Relaxed structures: RuNi2Cu

A uniaxial stress strained RuNi2Cu along [1-100]. Positive strain is tensile. The atoms and the rest of the lattice relaxed, so that the only stress is the imposed one.

RuNi2Cu (P-6m2), -0.75% uniaxial strain along [1-100], relaxed in r2SCAN:
{"group": "Amm2", "cell": {"a": 8.117, "b": 2.585, "c": 4.429}, "sites": [["Cu", "2b", 0.5, 0, 0.9983], ["Ni", "4c", 0.2512, 0, 0.3344], ["Ru", "2a", 0, 0, 0.9995]]}

RuNi2Cu (P-6m2), -0.75% uniaxial strain along [1-100], relaxed in PBEsol:
{"group": "Amm2", "cell": {"a": 8.104, "b": 2.574, "c": 4.41}, "sites": [["Cu", "2b", 0.5, 0, 0.9984], ["Ni", "4c", 0.2513, 0, 0.3344], ["Ru", "2a", 0, 0, 0.9995]]}

RuNi2Cu (P-6m2), -1.5% uniaxial strain along [1-100], relaxed in r2SCAN:
{"group": "Amm2", "cell": {"a": 8.128, "b": 2.594, "c": 4.396}, "sites": [["Cu", "2b", 0.5, 0, 0.9963], ["Ni", "4c", 0.2512, 0, 0.3357], ["Ru", "2a", 0, 0, 0.999]]}

RuNi2Cu (P-6m2), -1.5% uniaxial strain along [1-100], relaxed in PBEsol:
{"group": "Amm2", "cell": {"a": 8.116, "b": 2.583, "c": 4.377}, "sites": [["Cu", "2b", 0.5, 0, 0.9967], ["Ni", "4c", 0.2514, 0, 0.3355], ["Ru", "2a", 0, 0, 0.999]]}

RuNi2Cu (P-6m2), -1.5% uniaxial strain along [1-100], relaxed in r2SCAN+rVV10:
{"group": "Amm2", "cell": {"a": 8.1, "b": 2.586, "c": 4.381}, "sites": [["Cu", "2b", 0.5, 0, 0.9963], ["Ni", "4c", 0.2516, 0, 0.3357], ["Ru", "2a", 0, 0, 0.999]]}

RuNi2Cu (P-6m2), -2.25% uniaxial strain along [1-100], relaxed in r2SCAN:
{"group": "Amm2", "cell": {"a": 8.139, "b": 2.605, "c": 4.362}, "sites": [["Cu", "2b", 0.5, 0, 0.994], ["Ni", "4c", 0.2513, 0, 0.337], ["Ru", "2a", 0, 0, 0.9986]]}

RuNi2Cu (P-6m2), -2.25% uniaxial strain along [1-100], relaxed in PBEsol:
{"group": "Amm2", "cell": {"a": 8.127, "b": 2.592, "c": 4.344}, "sites": [["Cu", "2b", 0.5, 0, 0.9947], ["Ni", "4c", 0.2514, 0, 0.3367], ["Ru", "2a", 0, 0, 0.9985]]}

RuNi2Cu (P-6m2), -2.25% uniaxial strain along [1-100], other dimensions held, relaxed in r2SCAN:
{"group": "Amm2", "cell": {"a": 8.103, "b": 2.576, "c": 4.362}, "sites": [["Cu", "2b", 0.5, 0, 0.9962], ["Ni", "4c", 0.2519, 0, 0.3358], ["Ru", "2a", 0, 0, 0.999]]}

RuNi2Cu (P-6m2), -2.25% uniaxial strain along [1-100], other dimensions held, relaxed in PBEsol:
{"group": "Amm2", "cell": {"a": 8.09, "b": 2.566, "c": 4.344}, "sites": [["Cu", "2b", 0.5, 0, 0.9964], ["Ni", "4c", 0.252, 0, 0.3357], ["Ru", "2a", 0, 0, 0.9989]]}
